Relaxed structures: MoAl

Films of MoAl with (110) faces were cut to different thicknesses. Each has the bulk's composition, and bare surfaces. The in-plane lattice was held at the bulk's, and all atoms relaxed.

MoAl (Fd-3m), relaxed in r2SCAN+D3(BJ)-ATM:
{"group": "Fd-3m", "origin": 2, "cell": {"a": 6.181}, "sites": [["Al", "8b", 0.125, 0.125, 0.625], ["Mo", "8a", 0.125, 0.125, 0.125]]}

The (110) surface of MoAl (Fd-3m), 4.4 Å film, relaxed in r2SCAN:
8
Lattice="4.3833 0 0 0 6.199 0 0 0 15.1831" pbc="T T F"
Al 2.192 3.128 6.434
Al 0 4.621 6.434
Mo 0 1.596 6.603
Mo 2.192 6.152 6.603
Mo 0 3.053 8.58
Mo 2.192 4.696 8.58
Al 0 0.028 8.749
Al 2.192 1.521 8.749

The (110) surface of MoAl (Fd-3m), 4.4 Å film, relaxed in PBEsol:
8
Lattice="4.3662 0 0 0 6.1747 0 0 0 15.1831" pbc="T T F"
Al 2.183 3.1 6.419
Al 0 4.618 6.419
Mo 0 1.583 6.617
Mo 2.183 6.135 6.617
Mo 0 3.048 8.566
Mo 2.183 4.67 8.566
Al 0 0.013 8.764
Al 2.183 1.531 8.764

The (110) surface of MoAl (Fd-3m), 4.4 Å film, relaxed in r2SCAN+D3(BJ)-ATM:
8
Lattice="4.3707 0 0 0 6.1811 0 0 0 15.1831" pbc="T T F"
Al 2.185 3.117 6.433
Al 0 4.609 6.433
Mo 0 1.585 6.6
Mo 2.185 6.141 6.6
Mo 0 3.051 8.583
Mo 2.185 4.676 8.583
Al 0 0.027 8.75
Al 2.185 1.519 8.75

The (110) surface of MoAl (Fd-3m), 6.5 Å film, relaxed in r2SCAN:
12
Lattice="4.3833 0 0 0 6.199 0 0 0 17.3662" pbc="T T F"
Al 2.192 3.113 6.41
Al 0 4.636 6.41
Mo 0 1.556 6.593
Mo 2.192 6.193 6.593
Al 2.192 1.554 8.683
Mo 0 3.058 8.683
Mo 2.192 4.69 8.683
Al 0 6.195 8.683
Mo 0 1.556 10.773
Mo 2.192 6.193 10.773
Al 2.192 3.113 10.956
Al 0 4.636 10.956

The (110) surface of MoAl (Fd-3m), 6.5 Å film, relaxed in PBEsol:
12
Lattice="4.3662 0 0 0 6.1747 0 0 0 17.3662" pbc="T T F"
Al 2.183 3.092 6.401
Al 0 4.626 6.401
Mo 2.183 -0.001 6.608
Mo 0 1.544 6.608
Al 2.183 1.565 8.683
Mo 0 3.059 8.683
Mo 2.183 4.66 8.683
Al 0 6.154 8.683
Mo 2.183 -0.001 10.758
Mo 0 1.544 10.758
Al 2.183 3.092 10.965
Al 0 4.626 10.965

The (110) surface of MoAl (Fd-3m), 6.5 Å film, relaxed in r2SCAN+D3(BJ)-ATM:
12
Lattice="4.3707 0 0 0 6.1811 0 0 0 17.3662" pbc="T T F"
Al 2.185 3.104 6.413
Al 0 4.622 6.413
Mo 0 1.55 6.593
Mo 2.185 6.176 6.593
Al 2.185 1.551 8.683
Mo 0 3.052 8.683
Mo 2.185 4.674 8.683
Al 0 6.176 8.683
Mo 0 1.55 10.773
Mo 2.185 6.176 10.773
Al 2.185 3.104 10.953
Al 0 4.622 10.953

The (110) surface of MoAl (Fd-3m), 8.7 Å film, relaxed in r2SCAN:
16
Lattice="4.3833 0 0 0 6.199 0 0 0 19.5493" pbc="T T F"
Al 2.192 3.105 6.401
Al 0 4.644 6.401
Mo 2.192 0.012 6.603
Mo 0 1.537 6.603
Al 2.192 1.555 8.68
Mo 0 3.091 8.661
Mo 2.192 4.658 8.661
Al 0 6.194 8.68
Mo 0 1.559 10.889
Al 2.192 3.094 10.869
Al 0 4.654 10.869
Mo 2.192 6.19 10.889
Mo 0 3.112 12.946
Mo 2.192 4.637 12.946
Al 0 0.006 13.148
Al 2.192 1.544 13.148

The (110) surface of MoAl (Fd-3m), 8.7 Å film, relaxed in PBEsol:
16
Lattice="4.3662 0 0 0 6.1747 0 0 0 19.5493" pbc="T T F"
Al 2.183 3.083 6.401
Al 0 4.635 6.401
Mo 2.183 0.014 6.624
Mo 0 1.53 6.624
Al 2.183 1.555 8.688
Mo 0 3.083 8.663
Mo 2.183 4.636 8.663
Al 0 6.164 8.688
Mo 0 1.548 10.886
Al 2.183 3.076 10.862
Al 0 4.642 10.862
Mo 2.183 6.17 10.886
Mo 0 3.101 12.925
Mo 2.183 4.617 12.925
Al 2.183 1.548 13.148
Al 0 6.17 13.148

The (110) surface of MoAl (Fd-3m), 8.7 Å film, relaxed in r2SCAN+D3(BJ)-ATM:
16
Lattice="4.3707 0 0 0 6.1811 0 0 0 19.5493" pbc="T T F"
Al 2.185 3.097 6.407
Al 0 4.629 6.407
Mo 2.185 0.012 6.606
Mo 0 1.533 6.606
Al 2.185 1.551 8.683
Mo 0 3.083 8.664
Mo 2.185 4.644 8.664
Al 0 6.176 8.683
Mo 0 1.553 10.885
Al 2.185 3.085 10.866
Al 0 4.641 10.866
Mo 2.185 6.173 10.885
Mo 0 3.103 12.944
Mo 2.185 4.624 12.944
Al 0 0.006 13.142
Al 2.185 1.539 13.142
